Sc4NbGa3 (I4/mmm)

This crystal was derived from Ti4NbGa3 (I4/mmm) by replacing Ti by Sc.

VASP relaxed the cell in r2SCAN, with PBE PAW potentials (Sc_sv, Ga_d, Nb_sv), a 450 eV cutoff, Gaussian smearing of 0.1 eV. A copy was also relaxed with PBEsol (VASP), the machine-learned potential MACE-MPA-0 and SG4 (VASP).

Computing times, on virtual CPUs of a shared Intel Xeon server
Method | k-points | One run
r2SCAN (VASP) | 8×8×8 | 4.2 min on 2 CPUs
PBEsol (VASP) | 8×8×8 | 4.3 min on 1 CPU
SG4 (VASP) | 8×8×8 | 3.8 min on 1 CPU
MACE-MPA-0 | n/a | under 1 s on 1 CPU
One run is the wall time to compute the 8-atom cell from scratch, at fixed geometry with those k-points, plus any analysis of its bands, orbitals and charges, which differs between methods.

Optical values are for the mean permittivity over polarisations, from direct transitions, broadened by 0.1 eV or more, and lack excitons, local fields and phonons. They have a k-mesh of their own (12×12×12), which can leave them a few per cent off. Free electrons have Gaussian fillings of 0.2 eV here, and an assumed damping of 0.1 eV. In tests on known metals, the reflectance of orange or red light was typically 5 points off, but up to 30 in coloured ones such as copper and gold. In tests on known crystals, the index and extinction at 193 nm were typically 0.1 off, and at times 0.6. SG4 is a GGA for solids, built on the semiclassical atom's expansion to fourth order. The density of states is a broadened average over interpolated bands, and can be 20% or more from the value at the Fermi level itself.

Tetragonal, I4/mmm (No. 139), with a = 4.702 Å, c = 13.827 Å
Sc 8g (0, 1/2, 0.1268)
Ga 2b (0, 0, 1/2), 4e (0, 0, 0.2422)
Nb 2a (0, 0, 0)

Formation energy (eV/atom): r2SCAN gives −0.460, PBEsol gives −0.444, MACE-MPA-0 gives −0.450, SG4 gives −0.448
Volume per atom (Å³): r2SCAN gives 19.11, PBEsol gives 18.50, MACE-MPA-0 gives 19.16, SG4 gives 18.60
Reflectance at 589 nm (%): r2SCAN gives 56.8, PBEsol gives 54.4, SG4 gives 54.4
Refractive index at 589 nm: r2SCAN gives 3.25, PBEsol gives 3.36, SG4 gives 3.34
Extinction coefficient at 193 nm: r2SCAN gives 2.28, PBEsol gives 2.28, SG4 gives 2.27
Bulk modulus (GPa): MACE-MPA-0 gives 86
Density of states at E_F (states/eV per atom): r2SCAN gives 0.91, PBEsol gives 1.09, SG4 gives 1.07

It has no band gap in r2SCAN, and the states at the Fermi level are mainly Sc d and Nb d.

At 0 K, MACE-MPA-0 finds no imaginary vibration in a supercell of 64 atoms.